Relaxed structures: Cs4RbCuO2Se

In Cs4RbCuO2Se, every Cu atom was replaced by Li, Ag or Au. Each began in the structure of Cs4RbCuO2Se, and the atoms and the lattice relaxed within its symmetry.

Cs4RbCuO2Se (P4/mmm), relaxed in HSE06 (VASP):
{"group": "P4/mmm", "cell": {"a": 5.92, "c": 9.164}, "sites": [["Cs", "4i", 0, 0.5, 0.2596], ["Cu", "1b", 0, 0, 0.5], ["O", "2g", 0, 0, 0.3033], ["Rb", "1a", 0, 0, 0], ["Se", "1c", 0.5, 0.5, 0]]}

Cs4RbCuO2Se (P4/mmm), relaxed in PBEsol (Quantum ESPRESSO):
{"group": "P4/mmm", "cell": {"a": 5.802, "c": 9.014}, "sites": [["Cs", "4i", 0, 0.5, 0.2603], ["Cu", "1b", 0, 0, 0.5], ["O", "2g", 0, 0, 0.3017], ["Rb", "1a", 0, 0, 0], ["Se", "1c", 0.5, 0.5, 0]]}

Cs4RbCuO2Se (P4/mmm), relaxed in r2SCAN (VASP):
{"group": "P4/mmm", "cell": {"a": 5.913, "c": 9.114}, "sites": [["Cs", "4i", 0, 0.5, 0.261], ["Cu", "1b", 0, 0, 0.5], ["O", "2g", 0, 0, 0.303], ["Rb", "1a", 0, 0, 0], ["Se", "1c", 0.5, 0.5, 0]]}

Cs4RbLiO2Se (P4/mmm), relaxed in PBEsol (Quantum ESPRESSO):
{"group": "P4/mmm", "cell": {"a": 5.688, "c": 9.339}, "sites": [["Cs", "4i", 0, 0.5, 0.2528], ["Li", "1b", 0, 0, 0.5], ["O", "2g", 0, 0, 0.3102], ["Rb", "1a", 0, 0, 0], ["Se", "1c", 0.5, 0.5, 0]]}

Cs4RbLiO2Se (P4/mmm), relaxed in r2SCAN (VASP):
{"group": "P4/mmm", "cell": {"a": 5.818, "c": 9.368}, "sites": [["Cs", "4i", 0, 0.5, 0.2546], ["Li", "1b", 0, 0, 0.5], ["O", "2g", 0, 0, 0.3103], ["Rb", "1a", 0, 0, 0], ["Se", "1c", 0.5, 0.5, 0]]}

Cs4RbAgO2Se (P4/mmm), relaxed in PBEsol (Quantum ESPRESSO):
{"group": "P4/mmm", "cell": {"a": 5.803, "c": 9.4}, "sites": [["Ag", "1b", 0, 0, 0.5], ["Cs", "4i", 0, 0.5, 0.2516], ["O", "2g", 0, 0, 0.287], ["Rb", "1a", 0, 0, 0], ["Se", "1c", 0.5, 0.5, 0]]}

Cs4RbAgO2Se (P4/mmm), relaxed in r2SCAN (VASP):
{"group": "P4/mmm", "cell": {"a": 5.906, "c": 9.502}, "sites": [["Ag", "1b", 0, 0, 0.5], ["Cs", "4i", 0, 0.5, 0.2525], ["O", "2g", 0, 0, 0.2882], ["Rb", "1a", 0, 0, 0], ["Se", "1c", 0.5, 0.5, 0]]}

Cs4RbAgO2Se (P4/mmm), relaxed in SOGGA11 (VASP):
{"group": "P4/mmm", "cell": {"a": 6.386, "c": 10.171}, "sites": [["Ag", "1b", 0, 0, 0.5], ["Cs", "4i", 0, 0.5, 0.2624], ["O", "2g", 0, 0, 0.2981], ["Rb", "1a", 0, 0, 0], ["Se", "1c", 0.5, 0.5, 0]]}

Cs4RbAuO2Se (P4/mmm), relaxed in PBEsol (Quantum ESPRESSO):
{"group": "P4/mmm", "cell": {"a": 5.821, "c": 9.309}, "sites": [["Au", "1b", 0, 0, 0.5], ["Cs", "4i", 0, 0.5, 0.2557], ["O", "2g", 0, 0, 0.2853], ["Rb", "1a", 0, 0, 0], ["Se", "1c", 0.5, 0.5, 0]]}
